Relaxed structures: InAl4As3Sb2

Films of InAl4As3Sb2 with (010) faces were cut to different thicknesses. Each has the bulk's composition, and bare surfaces. Indices refer to the conventional cell of the ordered crystal (Imm2). The in-plane lattice was held at the bulk's, and all atoms relaxed.

InAl4As3Sb2 (Imm2), relaxed in HSE06 (VASP):
{"group": "Imm2", "cell": {"a": 4.214, "b": 4.215, "c": 29.747}, "sites": [["Al", "2a", 0, 0, 0.0081], ["Al", "2a", 0, 0, 0.4014], ["Al", "2a", 0, 0, 0.5992], ["Al", "2a", 0, 0, 0.7947], ["As", "2b", 0, 0.5, 0.0537], ["As", "2b", 0, 0.5, 0.2497], ["As", "2b", 0, 0.5, 0.6437], ["In", "2a", 0, 0, 0.1967], ["Sb", "2b", 0, 0.5, 0.4547], ["Sb", "2b", 0, 0.5, 0.8481]]}

InAl4As3Sb2 (Imm2), relaxed in PBEsol (VASP):
{"group": "Imm2", "cell": {"a": 4.217, "b": 4.218, "c": 29.682}, "sites": [["Al", "2a", 0, 0, 0.0084], ["Al", "2a", 0, 0, 0.4014], ["Al", "2a", 0, 0, 0.5993], ["Al", "2a", 0, 0, 0.7944], ["As", "2b", 0, 0.5, 0.054], ["As", "2b", 0, 0.5, 0.2495], ["As", "2b", 0, 0.5, 0.6437], ["In", "2a", 0, 0, 0.1966], ["Sb", "2b", 0, 0.5, 0.4548], ["Sb", "2b", 0, 0.5, 0.8479]]}

The (010) surface of InAl4As3Sb2 (Imm2), 4.2 Å film, relaxed in HSE06 (VASP):
20
Lattice="4.2142 0 0 0 29.7474 0 0 0 15.109" pbc="T T F"
Sb 0 13.761 5.789
Sb 0 25.887 6.175
As 0 1.489 6.335
As 0 19.187 6.389
As 0 7.831 6.697
Al 2.107 14.701 7.065
Al 2.107 2.446 7.225
In 2.107 20.403 7.266
Al 2.107 8.794 7.547
Al 2.107 26.801 7.456
Al 0 23.668 7.562
Al 0 11.927 7.653
In 0 5.529 7.843
Al 0 17.32 7.884
Al 0 29.575 8.044
As 2.107 22.705 8.412
As 2.107 4.313 8.72
As 2.107 16.363 8.774
Sb 2.107 11.013 8.934
Sb 2.107 28.635 9.32

The (010) surface of InAl4As3Sb2 (Imm2), 4.2 Å film, relaxed in PBEsol (VASP):
20
Lattice="4.2172 0 0 0 29.6824 0 0 0 15.109" pbc="T T F"
Sb 0 13.952 5.745
As 0 1.464 6.17
Sb 0 25.943 6.305
As 0 19.006 6.357
As 0 7.751 6.82
Al 2.109 2.33 7.186
Al 2.109 14.699 7.166
In 2.109 20.245 7.214
Al 0 12.005 7.508
Al 0 23.595 7.494
Al 2.109 8.754 7.615
Al 2.109 26.846 7.601
In 0 5.404 7.895
Al 0 17.172 7.923
Al 0 29.541 7.943
As 2.109 22.592 8.289
As 2.109 4.165 8.752
Sb 2.109 11.102 8.804
As 2.109 16.305 8.939
Sb 2.109 28.793 9.364

The (010) surface of InAl4As3Sb2 (Imm2), 4.2 Å film, relaxed in r2SCAN (VASP):
20
Lattice="4.2195 0 0 0 29.7678 0 0 0 15.109" pbc="T T F"
Sb 0 13.789 5.782
Sb 0 25.912 6.188
As 0 1.486 6.326
As 0 19.183 6.402
As 0 7.837 6.718
Al 2.11 14.722 7.065
Al 2.11 2.439 7.208
In 2.11 20.402 7.276
Al 2.11 26.833 7.463
Al 2.11 8.795 7.555
Al 0 11.949 7.646
Al 0 23.679 7.554
In 0 5.518 7.833
Al 0 17.323 7.901
Al 0 29.606 8.044
As 2.11 22.721 8.391
As 2.11 4.299 8.707
As 2.11 16.37 8.783
Sb 2.11 11.028 8.921
Sb 2.11 28.673 9.327

The (010) surface of InAl4As3Sb2 (Imm2), 6.3 Å film, relaxed in HSE06 (VASP):
30
Lattice="4.2142 0 0 0 29.7474 0 0 0 17.218" pbc="T T F"
As 0 7.454 6.245
Sb 0 13.491 6.179
Sb 0 25.153 6.18
As 0 19.112 6.348
As 0 1.6 6.385
Al 2.107 8.603 6.861
In 2.107 20.518 6.896
Al 2.107 26.524 6.902
Al 2.107 2.753 6.969
Al 2.107 14.828 6.963
Al 0 0.469 8.609
As 2.107 4.567 8.609
In 0 6.182 8.609
Sb 2.107 10.618 8.609
Al 0 12.27 8.609
As 2.107 16.643 8.609
Al 0 18.046 8.609
As 2.107 22.537 8.609
Al 0 23.931 8.609
Sb 2.107 28.566 8.609
Al 2.107 2.753 10.249
Al 2.107 14.828 10.255
In 2.107 20.518 10.322
Al 2.107 26.524 10.316
Al 2.107 8.603 10.357
As 0 1.6 10.833
As 0 19.112 10.87
As 0 7.454 10.973
Sb 0 13.491 11.039
Sb 0 25.153 11.038

The (010) surface of InAl4As3Sb2 (Imm2), 6.3 Å film, relaxed in PBEsol (VASP):
30
Lattice="4.2172 0 0 0 29.6824 0 0 0 17.218" pbc="T T F"
As 0 7.422 6.233
Sb 0 13.453 6.162
Sb 0 25.087 6.169
As 0 19.06 6.332
As 0 1.589 6.364
Al 2.109 8.571 6.884
In 2.109 20.461 6.914
Al 2.109 26.45 6.932
Al 2.109 2.739 6.983
Al 2.109 14.785 6.981
Al 0 0.504 8.609
As 2.109 4.576 8.609
In 0 6.195 8.609
Sb 2.109 10.612 8.609
Al 0 12.277 8.609
As 2.109 16.625 8.609
Al 0 18.032 8.609
As 2.109 22.498 8.609
Al 0 23.895 8.609
Sb 2.109 28.525 8.609
Al 2.109 2.739 10.235
Al 2.109 14.785 10.237
Al 2.109 8.571 10.334
In 2.109 20.461 10.304
Al 2.109 26.45 10.286
As 0 1.589 10.854
As 0 19.06 10.886
As 0 7.422 10.985
Sb 0 25.087 11.049
Sb 0 13.453 11.056

The (010) surface of InAl4As3Sb2 (Imm2), 6.3 Å film, relaxed in r2SCAN (VASP):
30
Lattice="4.2195 0 0 0 29.7678 0 0 0 17.218" pbc="T T F"
As 0 7.457 6.24
Sb 0 13.502 6.172
Sb 0 25.171 6.174
As 0 19.116 6.348
As 0 1.612 6.384
Al 2.11 8.603 6.852
In 2.11 20.526 6.895
Al 2.11 26.545 6.895
Al 2.11 2.761 6.963
Al 2.11 14.84 6.957
Al 0 0.479 8.609
As 2.11 4.569 8.609
In 0 6.19 8.609
Sb 2.11 10.618 8.609
Al 0 12.278 8.609
As 2.11 16.65 8.609
Al 0 18.053 8.609
As 2.11 22.555 8.609
Al 0 23.944 8.609
Sb 2.11 28.589 8.609
Al 2.11 2.761 10.255
Al 2.11 14.84 10.261
In 2.11 20.526 10.323
Al 2.11 26.545 10.323
Al 2.11 8.603 10.366
As 0 1.612 10.834
As 0 19.116 10.87
As 0 7.457 10.978
Sb 0 13.502 11.046
Sb 0 25.171 11.044

The (010) surface of InAl4As3Sb2 (Imm2), 8.4 Å film, relaxed in HSE06 (VASP):
40
Lattice="4.2142 0 0 0 29.7474 0 0 0 19.327" pbc="T T F"
Sb 0 25.134 6.098
As 0 7.423 6.196
Sb 0 13.561 6.176
As 0 1.629 6.35
As 0 19.074 6.389
Al 2.107 8.526 6.901
Al 2.107 26.434 6.95
Al 2.107 2.699 7.077
In 2.107 20.421 7.082
Al 2.107 14.774 7.163
Al 0 0.34 8.442
Al 0 12.132 8.439
In 0 6.078 8.477
Al 0 23.856 8.455
Sb 2.107 10.518 8.635
Al 0 17.946 8.567
As 2.107 22.503 8.646
Sb 2.107 28.476 8.614
As 2.107 4.497 8.7
As 2.107 16.58 8.787
As 0 1.706 10.54
As 0 19.371 10.627
As 0 7.63 10.682
Sb 0 13.602 10.713
Sb 0 25.392 10.692
Al 2.107 3.072 10.76
Al 2.107 8.983 10.872
Al 2.107 15.214 10.885
In 2.107 20.952 10.85
Al 2.107 27.006 10.888
In 0 5.547 12.245
Al 0 17.573 12.25
Al 0 29.647 12.164
Al 0 11.561 12.377
Al 0 23.4 12.426
As 2.107 4.2 12.938
As 2.107 16.502 12.977
As 2.107 22.297 13.131
Sb 2.107 10.26 13.229
Sb 2.107 28.435 13.151

The (010) surface of InAl4As3Sb2 (Imm2), 8.4 Å film, relaxed in PBEsol (VASP):
40
Lattice="4.2172 0 0 0 29.6824 0 0 0 19.327" pbc="T T F"
Sb 0 13.531 6.148
Sb 0 25.075 6.09
As 0 7.379 6.187
As 0 1.616 6.332
As 0 19.039 6.371
Al 2.109 8.479 6.922
Al 2.109 26.357 6.993
Al 2.109 2.677 7.099
In 2.109 20.372 7.109
Al 2.109 14.722 7.184
Al 0 0.356 8.443
Al 0 12.12 8.42
In 0 6.071 8.485
Al 0 23.82 8.457
Sb 2.109 10.503 8.63
Al 0 17.919 8.556
Sb 2.109 28.425 8.632
As 2.109 4.495 8.71
As 2.109 22.47 8.653
As 2.109 16.558 8.785
As 0 1.716 10.542
As 0 19.336 10.617
As 0 7.629 10.674
Sb 0 13.584 10.695
Sb 0 25.344 10.697
Al 2.109 3.078 10.771
In 2.109 20.913 10.842
Al 2.109 8.979 10.87
Al 2.109 15.197 10.884
Al 2.109 26.961 10.907
Al 0 29.563 12.143
In 0 5.531 12.218
Al 0 17.518 12.228
Al 0 11.515 12.334
Al 0 23.32 12.405
As 2.109 4.198 12.956
As 2.109 16.457 12.995
As 2.109 22.22 13.14
Sb 2.109 10.233 13.237
Sb 2.109 28.372 13.179

The (010) surface of InAl4As3Sb2 (Imm2), 8.4 Å film, relaxed in r2SCAN (VASP):
40
Lattice="4.2195 0 0 0 29.7678 0 0 0 19.327" pbc="T T F"
Sb 0 25.147 6.097
As 0 7.416 6.193
Sb 0 13.574 6.167
As 0 1.635 6.355
As 0 19.083 6.388
Al 2.11 8.52 6.884
Al 2.11 26.457 6.935
Al 2.11 2.707 7.065
Al 2.11 14.797 7.141
In 2.11 20.436 7.075
Al 0 0.347 8.447
Al 0 12.142 8.437
In 0 6.079 8.482
Al 0 23.872 8.462
Sb 2.11 10.521 8.615
Al 0 17.957 8.566
As 2.11 22.523 8.642
Sb 2.11 28.496 8.605
As 2.11 4.493 8.698
As 2.11 16.592 8.775
As 0 1.708 10.552
As 0 19.377 10.629
As 0 7.639 10.685
Sb 0 13.612 10.722
Sb 0 25.405 10.712
Al 2.11 3.073 10.761
In 2.11 20.963 10.845
Al 2.11 8.988 10.865
Al 2.11 15.23 10.88
Al 2.11 27.026 10.89
Al 0 29.681 12.186
In 0 5.552 12.252
Al 0 17.591 12.262
Al 0 11.573 12.392
Al 0 23.404 12.443
As 2.11 4.199 12.939
As 2.11 16.519 12.972
As 2.11 22.3 13.135
Sb 2.11 10.263 13.23
Sb 2.11 28.458 13.16
